Computed properties of In4Hf3PbTe4 (Pm)

This crystal was modelled from InGeTe (R-3m) by replacing 25% of the Ge by Pb in an ordered pattern, then replacing Ge by Hf.

r2SCAN+D3(BJ): meta-GGA DFT (our DFT code), gave the structure
rVV10: plane-wave DFT (our DFT code), relaxed for itself
optB88-vdW: plane-wave DFT (VASP), at the r2SCAN+D3(BJ) geometry

Computing times, on virtual CPUs of a shared AMD EPYC server
Method | k-points | One run
r2SCAN+D3(BJ) (our DFT code) | 7×4×3 | 2.6 min on 1 CPU
r2SCAN+D3(BJ) (VASP) | 7×4×3 | not given
rVV10 (our DFT code) | 7×4×3 | 2.2 min on 1 CPU
optB88-vdW (VASP) | 7×4×3 | not given
r2SCAN (VASP) | 7×4×3 | not given
HSE06+D3(BJ) (our DFT code) | 4×2×2 | 2.3 min on 2 CPUs
HISS (our DFT code) | 4×2×2 | 2.4 min on 2 CPUs
One run is the wall time to compute the 12-atom cell from scratch, at fixed geometry with those k-points, plus any analysis of its bands, orbitals and charges, which differs between methods.

An atom moved by 1.6 Å as the cell relaxed, so its bonds may not be those that it was built with. The cell's proportions changed by 80% as it relaxed. The density of states is a broadened average over interpolated bands, and can be 20% or more from the value at the Fermi level itself.

Formation energy (eV/atom): r2SCAN+D3(BJ) gives −0.046, rVV10 gives 0.043
Volume per atom (Å³): r2SCAN+D3(BJ) gives 28.82, rVV10 gives 30.02
Density of states within 0.4 eV of E_F (states/eV per atom): r2SCAN+D3(BJ) gives 0.45, rVV10 gives 0.57, optB88-vdW gives 0.52

It has no band gap in r2SCAN+D3(BJ), and the states at the Fermi level are mainly Hf d and Te p.

data_In4Hf3PbTe4
_symmetry_space_group_name_H-M 'Pm'
_symmetry_Int_Tables_number 6
_cell_length_a 7.514
_cell_length_b 3.276
_cell_length_c 14.077
_cell_angle_alpha 90
_cell_angle_beta 93.32
_cell_angle_gamma 90
loop_
_atom_site_label
_atom_site_fract_x
_atom_site_fract_y
_atom_site_fract_z
Pb1 0.5837 0 0.5412
Hf1 0.2448 0.5 0.5754
Hf2 0.8935 0.5 0.4605
Hf3 0.2182 0 0.3954
In1 0.372 0 0.7516
In2 0.9391 0.5 0.6979
In3 0.9689 0.5 0.2545
In4 0.6456 0 0.3262
Te1 0.8521 0.5 0.0666
Te2 0.3411 0 0.2025
Te3 0.7341 0 0.8271
Te4 0.207 0.5 0.9011